Relaxed structures: RuNiGe2

Films of RuNiGe2 with (010) faces were cut to different thicknesses. Each has the bulk's composition, and bare surfaces. Indices refer to the conventional cell of the ordered crystal (Pmn21). The in-plane lattice was held at the bulk's, and all atoms relaxed.

The (010) surface of RuNiGe2 (Pmn21), 5.7 Å film, relaxed in PBE (GPAW):
8
Lattice="6.4156 0 0 0 3.1887 0 0 0 17.9421" pbc="T T F"
Ge 0.42 1.594 6.575
Ru 4.526 1.594 7.513
Ni 1.948 0 7.553
Ge 5.938 0 8.709
Ge 2.73 1.594 9.233
Ru 1.318 0 10.429
Ni 5.156 1.594 10.389
Ge 3.627 0 11.367

The (010) surface of RuNiGe2 (Pmn21), 11.3 Å film, relaxed in PBE (GPAW):
16
Lattice="6.4156 0 0 0 3.1887 0 0 0 23.5991" pbc="T T F"
Ge 0.492 1.594 6.637
Ru 4.531 1.594 7.537
Ni 1.995 0 7.597
Ge 5.936 0 8.685
Ge 2.788 1.594 9.239
Ru 1.237 0 10.413
Ni 5.107 1.594 10.396
Ge 3.577 0 11.445
Ge 0.369 1.594 12.154
Ni 1.899 0 13.203
Ru 4.445 1.594 13.186
Ge 5.996 0 14.36
Ge 2.728 1.594 14.914
Ni 5.203 1.594 16.002
Ru 1.323 0 16.062
Ge 3.7 0 16.962

The (010) surface of RuNiGe2 (Pmn21), 17.0 Å film, relaxed in PBE (GPAW):
24
Lattice="6.4156 0 0 0 3.1887 0 0 0 29.2562" pbc="T T F"
Ge 0.491 1.594 6.635
Ru 4.544 1.594 7.539
Ni 1.992 0 7.603
Ge 5.948 0 8.689
Ge 2.804 1.594 9.242
Ru 1.252 0 10.413
Ni 5.114 1.594 10.399
Ge 3.586 0 11.441
Ge 0.393 1.594 12.152
Ni 1.921 0 13.213
Ru 4.465 1.594 13.189
Ge 5.984 0 14.344
Ge 2.776 1.594 14.913
Ni 5.129 1.594 16.043
Ru 1.257 0 16.067
Ge 3.6 0 17.104
Ge 0.378 1.594 17.815
Ru 4.46 1.594 18.843
Ni 1.906 0 18.857
Ge 6.012 0 20.014
Ge 2.741 1.594 20.567
Ru 1.336 0 21.718
Ni 5.2 1.594 21.653
Ge 3.699 0 22.621
